Relaxed structures: HfCrSi

Films of HfCrSi were cut with (001) or (100) faces. Each has the bulk's composition, and bare surfaces. The in-plane lattice was held at the bulk's, and all atoms relaxed.

HfCrSi (Pnma), relaxed in r2SCAN:
{"group": "Pnma", "cell": {"a": 6.688, "b": 3.43, "c": 7.836}, "sites": [["Cr", "4c", 0.1246, 0.25, 0.4403], ["Hf", "4c", 0.0443, 0.25, 0.8306], ["Si", "4c", 0.241, 0.75, 0.6322]]}

HfCrSi (Pnma), relaxed in PBEsol:
{"group": "Pnma", "cell": {"a": 6.658, "b": 3.41, "c": 7.791}, "sites": [["Cr", "4c", 0.124, 0.25, 0.4405], ["Hf", "4c", 0.0432, 0.25, 0.8312], ["Si", "4c", 0.2405, 0.75, 0.6335]]}

The (001) surface of HfCrSi (Pnma), 11.7 Å film, relaxed in r2SCAN:
18
Lattice="6.6879 0 0 0 3.4296 0 0 0 23.4221" pbc="T T F"
Hf 0.419 0.857 6.537
Si 4.944 2.572 6.668
Cr 2.549 2.572 7.444
Cr 4.17 0.857 8.226
Si 1.722 0.857 8.866
Hf 6.399 2.572 9.089
Hf 3.04 2.572 10.384
Si 5.082 0.857 10.653
Cr 0.828 0.857 11.259
Cr 5.86 2.572 12.163
Si 1.606 2.572 12.769
Hf 3.648 0.857 13.038
Hf 0.289 0.857 14.333
Si 4.966 2.572 14.556
Cr 2.518 2.572 15.196
Cr 4.139 0.857 15.978
Si 1.744 0.857 16.754
Hf 6.269 2.572 16.885

The (001) surface of HfCrSi (Pnma), 11.7 Å film, relaxed in PBEsol:
18
Lattice="6.6575 0 0 0 3.41 0 0 0 23.4221" pbc="T T F"
Hf 0.434 0.853 6.577
Si 4.934 2.558 6.679
Cr 2.55 2.558 7.473
Cr 4.143 0.853 8.241
Si 1.72 0.853 8.902
Hf 6.379 2.558 9.098
Hf 3.04 2.558 10.403
Si 5.065 0.853 10.649
Cr 0.82 0.853 11.262
Cr 5.837 2.558 12.16
Si 1.593 2.558 12.774
Hf 3.618 0.853 13.019
Hf 0.278 0.853 14.324
Si 4.937 2.558 14.52
Cr 2.515 2.558 15.181
Cr 4.108 0.853 15.95
Si 1.724 0.853 16.743
Hf 6.223 2.558 16.845

The (100) surface of HfCrSi (Pnma), 13.3 Å film, spin-polarized, relaxed in r2SCAN (doubtful):
24
Lattice="3.4296 0 0 0 7.8359 0 0 0 25.7398" pbc="T T F"
Hf 0.857 6.529 6.611
Cr 0.857 3.425 6.943
Si 0.857 1.037 7.838
Si 2.572 4.916 7.803
Cr 2.572 7.33 8.619
Hf 2.572 2.553 9.271
Hf 0.857 5.227 9.844
Cr 0.857 0.489 10.356
Si 2.572 6.818 11.101
Si 0.857 2.887 11.275
Cr 2.572 4.394 12.031
Hf 2.572 1.328 12.588
Hf 0.857 6.508 13.152
Cr 0.857 3.442 13.709
Si 2.572 4.949 14.464
Si 0.857 1.018 14.639
Cr 2.572 7.347 15.384
Hf 2.572 2.609 15.896
Hf 0.857 5.283 16.469
Cr 0.857 0.505 17.121
Si 0.857 2.92 17.936
Si 2.572 6.799 17.901
Cr 2.572 4.411 18.797
Hf 2.572 1.307 19.129

The (100) surface of HfCrSi (Pnma), 13.3 Å film, spin-polarized, relaxed in PBEsol:
24
Lattice="3.41 0 0 0 7.7912 0 0 0 25.7398" pbc="T T F"
Hf 0.853 6.493 6.703
Cr 0.853 3.425 7.121
Si 0.853 1.068 7.836
Si 2.558 4.888 7.836
Cr 2.558 7.3 8.658
Hf 2.558 2.548 9.285
Hf 0.853 5.205 9.852
Cr 0.853 0.488 10.351
Si 2.558 6.783 11.113
Si 0.853 2.858 11.289
Cr 2.558 4.371 12.035
Hf 2.558 1.318 12.595
Hf 0.853 6.473 13.145
Cr 0.853 3.42 13.705
Si 2.558 4.933 14.451
Si 0.853 1.009 14.627
Cr 2.558 7.303 15.388
Hf 2.558 2.586 15.888
Hf 0.853 5.244 16.455
Cr 0.853 0.491 17.082
Si 0.853 2.903 17.904
Si 2.558 6.724 17.904
Cr 2.558 4.366 18.618
Hf 2.558 1.298 19.037
